Relaxed structures: ScGe2SbSe5

In a sheet of ScGe2SbSe5, one Sb atom in 4 was replaced by Cd or Sn. All runs used one cell of 36 atoms, in which the atoms and the in-plane lattice relaxed.

A sheet of ScGe2SbSe5, relaxed in PBE (GPAW):
36
Lattice="7.9692 0 0 -3.9846 6.9015 0 0 0 26.2165" pbc="T T F"
Se 0 2.301 6.547
Se 3.985 2.301 6.547
Se -1.992 5.751 6.547
Se 1.992 5.751 6.547
Sb 0 0 8.108
Sb 3.985 0 8.108
Sb -1.992 3.451 8.108
Sb 1.992 3.451 8.108
Se 1.992 1.15 10.074
Se 5.977 1.15 10.074
Se 0 4.601 10.074
Se 3.985 4.601 10.074
Ge 0 2.301 11.658
Ge 3.985 2.301 11.658
Ge -1.992 5.751 11.658
Ge 1.992 5.751 11.658
Se 0 0 13.338
Se 3.985 0 13.338
Se -1.992 3.451 13.338
Se 1.992 3.451 13.338
Ge 1.992 1.15 14.947
Ge 5.977 1.15 14.947
Ge 0 4.601 14.947
Ge 3.985 4.601 14.947
Se 0 2.301 16.629
Se 3.985 2.301 16.629
Se -1.992 5.751 16.629
Se 1.992 5.751 16.629
Sc 0 0 18.402
Sc 3.985 0 18.402
Sc -1.992 3.451 18.402
Sc 1.992 3.451 18.402
Se 1.992 1.15 19.677
Se 5.977 1.15 19.677
Se 0 4.601 19.677
Se 3.985 4.601 19.677

Cd substituting for Sb in a sheet of ScGe2SbSe5, 1 in 4, relaxed in PBE (GPAW):
36
Lattice="7.9107 0 0 -3.9553 6.8508 0 0 0 26.2165" pbc="T T F"
Se 3.955 2.284 6.428
Se 0 2.308 6.524
Se -1.956 5.697 6.524
Se 1.956 5.697 6.524
Cd 0 0 8.041
Sb -1.955 3.438 7.998
Sb 1.955 3.438 7.998
Sb 0 6.825 7.998
Se 1.929 1.114 10.083
Se 5.981 1.114 10.083
Se 0 4.567 10.053
Se 3.955 4.623 10.083
Ge 0 2.247 11.586
Ge 3.955 2.284 11.64
Ge -2.01 5.728 11.586
Ge 2.01 5.728 11.586
Se 0 0 13.384
Se 3.955 0.014 13.384
Se 1.99 3.418 13.384
Se 5.921 3.418 13.384
Ge 1.997 1.153 14.93
Ge 5.914 1.153 14.93
Ge 3.955 4.545 14.93
Ge 0 4.567 14.987
Se 0 2.293 16.695
Se 3.955 2.284 16.698
Se -1.969 5.704 16.695
Se 1.969 5.704 16.695
Sc 0 0 18.435
Sc -1.973 3.428 18.434
Sc 1.973 3.428 18.434
Sc 0 6.845 18.434
Se 1.977 1.141 19.734
Se 5.934 1.141 19.734
Se 0 4.567 19.748
Se 3.955 4.568 19.734

Sn substituting for Sb in a sheet of ScGe2SbSe5, 1 in 4, relaxed in PBE (GPAW):
36
Lattice="7.9369 0 0 -3.9684 6.8735 0 0 0 26.2165" pbc="T T F"
Se 0 2.331 6.479
Se 3.968 2.291 6.47
Se -1.95 5.708 6.479
Se 1.95 5.708 6.479
Sb -1.967 3.446 8.024
Sb 1.967 3.446 8.024
Sb 0 6.854 8.024
Sn 0 0 8.11
Se 0 4.582 10.05
Se 2.003 1.156 10.101
Se 5.934 1.156 10.101
Se 3.968 4.561 10.101
Ge 0 2.292 11.646
Ge 3.968 2.291 11.581
Ge -1.983 5.727 11.646
Ge 1.983 5.727 11.646
Se 0 0 13.369
Se -1.973 3.444 13.374
Se 1.973 3.444 13.374
Se 0 6.86 13.374
Ge 0 4.582 14.905
Ge 1.981 1.144 14.965
Ge 5.956 1.144 14.965
Ge 3.968 4.586 14.965
Se 0 2.283 16.67
Se 3.968 2.291 16.673
Se -1.991 5.732 16.67
Se 1.991 5.732 16.67
Sc 0 0 18.42
Sc 3.968 0.003 18.432
Sc 1.987 3.435 18.432
Sc 5.95 3.435 18.432
Se 1.984 1.145 19.719
Se 5.953 1.145 19.719
Se 0 4.582 19.715
Se 3.968 4.583 19.719
